Relaxed structures: MgPt4PdSb

In MgPt4PdSb, every Pd atom was replaced by Zn or Ag. Each began in the structure of MgPt4PdSb, and the atoms and the lattice relaxed within its symmetry.

MgPt4PdSb (P4/mmm), relaxed in LDA (Quantum ESPRESSO):
{"group": "P4/mmm", "cell": {"a": 3.896, "c": 7.504}, "sites": [["Mg", "1a", 0, 0, 0], ["Pd", "1c", 0.5, 0.5, 0], ["Pt", "4i", 0, 0.5, 0.259], ["Sb", "1d", 0.5, 0.5, 0.5]]}

MgPt4PdSb (P4/mmm), relaxed in r2SCAN+SOC (our DFT code):
{"group": "P4/mmm", "cell": {"a": 3.948, "c": 7.574}, "sites": [["Mg", "1a", 0, 0, 0], ["Pd", "1c", 0.5, 0.5, 0], ["Pt", "4i", 0, 0.5, 0.2607], ["Sb", "1d", 0.5, 0.5, 0.5]]}

MgPt4PdSb (P4/mmm), relaxed in MS-B86bl (VASP):
{"group": "P4/mmm", "cell": {"a": 3.928, "c": 7.569}, "sites": [["Mg", "1a", 0, 0, 0], ["Pd", "1c", 0.5, 0.5, 0], ["Pt", "4i", 0, 0.5, 0.2608], ["Sb", "1d", 0.5, 0.5, 0.5]]}

MgPt4PdSb (P4/mmm), relaxed in HSE06 (our DFT code):
{"group": "P4/mmm", "cell": {"a": 3.96, "c": 7.491}, "sites": [["Mg", "1a", 0, 0, 0], ["Pd", "1c", 0.5, 0.5, 0], ["Pt", "4i", 0, 0.5, 0.2639], ["Sb", "1d", 0.5, 0.5, 0.5]]}

MgPt4PdSb (P4/mmm), relaxed in HSE12+SOC (our DFT code):
{"group": "P4/mmm", "cell": {"a": 3.946, "c": 7.501}, "sites": [["Mg", "1a", 0, 0, 0], ["Pd", "1c", 0.5, 0.5, 0], ["Pt", "4i", 0, 0.5, 0.2641], ["Sb", "1d", 0.5, 0.5, 0.5]]}

MgPt4ZnSb (P4/mmm), relaxed in PBEsol (our DFT code):
{"group": "P4/mmm", "cell": {"a": 3.976, "c": 7.328}, "sites": [["Mg", "1a", 0, 0, 0], ["Pt", "4i", 0, 0.5, 0.2495], ["Sb", "1d", 0.5, 0.5, 0.5], ["Zn", "1c", 0.5, 0.5, 0]]}

MgPt4ZnSb (P4/mmm), relaxed in HSE12+SOC (our DFT code):
{"group": "P4/mmm", "cell": {"a": 3.983, "c": 7.326}, "sites": [["Mg", "1a", 0, 0, 0], ["Pt", "4i", 0, 0.5, 0.2516], ["Sb", "1d", 0.5, 0.5, 0.5], ["Zn", "1c", 0.5, 0.5, 0]]}

MgPt4AgSb (P4/mmm), relaxed in PBEsol (our DFT code):
{"group": "P4/mmm", "cell": {"a": 3.987, "c": 7.468}, "sites": [["Ag", "1c", 0.5, 0.5, 0], ["Mg", "1a", 0, 0, 0], ["Pt", "4i", 0, 0.5, 0.2632], ["Sb", "1d", 0.5, 0.5, 0.5]]}

MgPt4AgSb (P4/mmm), relaxed in LDA (Quantum ESPRESSO):
{"group": "P4/mmm", "cell": {"a": 3.947, "c": 7.439}, "sites": [["Ag", "1c", 0.5, 0.5, 0], ["Mg", "1a", 0, 0, 0], ["Pt", "4i", 0, 0.5, 0.2615], ["Sb", "1d", 0.5, 0.5, 0.5]]}

MgPt4AgSb (P4/mmm), relaxed in r2SCAN+SOC (our DFT code):
{"group": "P4/mmm", "cell": {"a": 4.009, "c": 7.489}, "sites": [["Ag", "1c", 0.5, 0.5, 0], ["Mg", "1a", 0, 0, 0], ["Pt", "4i", 0, 0.5, 0.2637], ["Sb", "1d", 0.5, 0.5, 0.5]]}

MgPt4AgSb (P4/mmm), relaxed in MS-B86bl (VASP):
{"group": "P4/mmm", "cell": {"a": 3.983, "c": 7.51}, "sites": [["Ag", "1c", 0.5, 0.5, 0], ["Mg", "1a", 0, 0, 0], ["Pt", "4i", 0, 0.5, 0.2642], ["Sb", "1d", 0.5, 0.5, 0.5]]}

MgPt4AgSb (P4/mmm), relaxed in HSE06 (our DFT code):
{"group": "P4/mmm", "cell": {"a": 4.036, "c": 7.365}, "sites": [["Ag", "1c", 0.5, 0.5, 0], ["Mg", "1a", 0, 0, 0], ["Pt", "4i", 0, 0.5, 0.2668], ["Sb", "1d", 0.5, 0.5, 0.5]]}

MgPt4AgSb (P4/mmm), relaxed in HSE12+SOC (our DFT code):
{"group": "P4/mmm", "cell": {"a": 4.024, "c": 7.367}, "sites": [["Ag", "1c", 0.5, 0.5, 0], ["Mg", "1a", 0, 0, 0], ["Pt", "4i", 0, 0.5, 0.2674], ["Sb", "1d", 0.5, 0.5, 0.5]]}
